Relaxed structures: InSe

Biaxial strain was applied to InSe in the (100) plane. Positive strain is tensile. The atoms and the rest of the lattice relaxed, so that the only stress is the imposed one.

InSe (C2/m), relaxed in optPBE-vdW (VASP):
{"group": "C2/m", "cell": {"a": 11.882, "b": 4.184, "c": 4.953, "beta": 109.95}, "sites": [["In", "4i", 0.1128, 0, 0.4579], ["Se", "4i", 0.1591, 0.5, 0.1559]]}

InSe (C2/m), -0.5% biaxial strain in the (100) plane, relaxed in HSE06+D3 (VASP):
{"group": "C2/m", "cell": {"a": 11.548, "b": 4.053, "c": 5.083, "beta": 109.78}, "sites": [["In", "4i", 0.1116, 0, 0.4509], ["Se", "4i", 0.1621, 0.5, 0.1683]]}

InSe (C2/m), -0.5% biaxial strain in the (100) plane, relaxed in rVV10 (our DFT code) (doubtful: it relaxed to a cell whose proportions differ from the given one's by over 8%):
{"group": "C2/m", "cell": {"a": 12.018, "b": 4.19, "c": 4.702, "beta": 110.42}, "sites": [["In", "4i", 0.1141, 0, 0.4707], ["Se", "4i", 0.1553, 0.5, 0.1416]]}

InSe (C2/m), -0.5% biaxial strain in the (100) plane, relaxed in r2SCAN+D3(BJ) (our DFT code) (doubtful: it relaxed to a cell whose proportions differ from the given one's by over 8%):
{"group": "C2/m", "cell": {"a": 11.748, "b": 4.082, "c": 4.738, "beta": 110.38}, "sites": [["In", "4i", 0.1129, 0, 0.4638], ["Se", "4i", 0.1578, 0.5, 0.1505]]}

InSe (C2/m), -0.5% biaxial strain in the (100) plane, relaxed in optPBE-vdW (VASP):
{"group": "C2/m", "cell": {"a": 11.909, "b": 4.163, "c": 4.93, "beta": 110.09}, "sites": [["In", "4i", 0.1128, 0, 0.4593], ["Se", "4i", 0.1588, 0.5, 0.154]]}

InSe (C2/m), -1% biaxial strain in the (100) plane, relaxed in HSE06+D3 (VASP):
{"group": "C2/m", "cell": {"a": 11.573, "b": 4.033, "c": 5.057, "beta": 109.95}, "sites": [["In", "4i", 0.1115, 0, 0.4518], ["Se", "4i", 0.1618, 0.5, 0.166]]}

InSe (C2/m), -1% biaxial strain in the (100) plane, relaxed in rVV10 (our DFT code) (doubtful: it relaxed to a cell whose proportions differ from the given one's by over 8%):
{"group": "C2/m", "cell": {"a": 12.052, "b": 4.169, "c": 4.678, "beta": 110.51}, "sites": [["In", "4i", 0.1142, 0, 0.4736], ["Se", "4i", 0.1549, 0.5, 0.14]]}

InSe (C2/m), -1% biaxial strain in the (100) plane, relaxed in r2SCAN+D3(BJ) (our DFT code) (doubtful: it relaxed to a cell whose proportions differ from the given one's by over 8%):
{"group": "C2/m", "cell": {"a": 11.778, "b": 4.061, "c": 4.714, "beta": 110.5}, "sites": [["In", "4i", 0.113, 0, 0.4659], ["Se", "4i", 0.1575, 0.5, 0.1488]]}

InSe (C2/m), -1% biaxial strain in the (100) plane, relaxed in optPBE-vdW (VASP):
{"group": "C2/m", "cell": {"a": 11.938, "b": 4.142, "c": 4.905, "beta": 110.24}, "sites": [["In", "4i", 0.1129, 0, 0.4611], ["Se", "4i", 0.1584, 0.5, 0.152]]}

InSe (C2/m), -1.5% biaxial strain in the (100) plane, relaxed in HSE06+D3 (VASP):
{"group": "C2/m", "cell": {"a": 11.597, "b": 4.012, "c": 5.03, "beta": 110.12}, "sites": [["In", "4i", 0.1115, 0, 0.4527], ["Se", "4i", 0.1615, 0.5, 0.1638]]}

InSe (C2/m), -1.5% biaxial strain in the (100) plane, relaxed in rVV10 (our DFT code) (doubtful: it relaxed to a cell whose proportions differ from the given one's by over 8%):
{"group": "C2/m", "cell": {"a": 12.087, "b": 4.148, "c": 4.655, "beta": 110.59}, "sites": [["In", "4i", 0.1144, 0, 0.4767], ["Se", "4i", 0.1545, 0.5, 0.1386]]}

InSe (C2/m), -1.5% biaxial strain in the (100) plane, relaxed in r2SCAN+D3(BJ) (our DFT code) (doubtful: it relaxed to a cell whose proportions differ from the given one's by over 8%):
{"group": "C2/m", "cell": {"a": 11.809, "b": 4.041, "c": 4.69, "beta": 110.61}, "sites": [["In", "4i", 0.1131, 0, 0.4683], ["Se", "4i", 0.1571, 0.5, 0.147]]}

InSe (C2/m), -1.5% biaxial strain in the (100) plane, relaxed in optPBE-vdW (VASP):
{"group": "C2/m", "cell": {"a": 11.968, "b": 4.121, "c": 4.88, "beta": 110.37}, "sites": [["In", "4i", 0.1129, 0, 0.4629], ["Se", "4i", 0.158, 0.5, 0.1501]]}

InSe (C2/m), -1.5% biaxial strain in the (100) plane, other dimensions held, relaxed in HSE06+D3 (VASP):
{"group": "C2/m", "cell": {"a": 11.501, "b": 4.012, "c": 5.033, "beta": 109.27}, "sites": [["In", "4i", 0.1118, 0, 0.4517], ["Se", "4i", 0.1628, 0.5, 0.1642]]}

InSe (C2/m), -1.5% biaxial strain in the (100) plane, other dimensions held, relaxed in rVV10 (our DFT code) (doubtful: it relaxed to a cell whose proportions differ from the given one's by over 8%):
{"group": "C2/m", "cell": {"a": 11.964, "b": 4.148, "c": 4.655, "beta": 110.04}, "sites": [["In", "4i", 0.1144, 0, 0.4738], ["Se", "4i", 0.1551, 0.5, 0.1381]]}

InSe (C2/m), -1.5% biaxial strain in the (100) plane, other dimensions held, relaxed in r2SCAN+D3(BJ) (our DFT code) (doubtful: it relaxed to a cell whose proportions differ from the given one's by over 8%):
{"group": "C2/m", "cell": {"a": 11.697, "b": 4.041, "c": 4.69, "beta": 109.98}, "sites": [["In", "4i", 0.1132, 0, 0.4665], ["Se", "4i", 0.1578, 0.5, 0.1468]]}

InSe (C2/m), -1.5% biaxial strain in the (100) plane, other dimensions held, relaxed in optPBE-vdW (VASP):
{"group": "C2/m", "cell": {"a": 11.858, "b": 4.121, "c": 4.881, "beta": 109.65}, "sites": [["In", "4i", 0.113, 0, 0.4611], ["Se", "4i", 0.1591, 0.5, 0.1503]]}
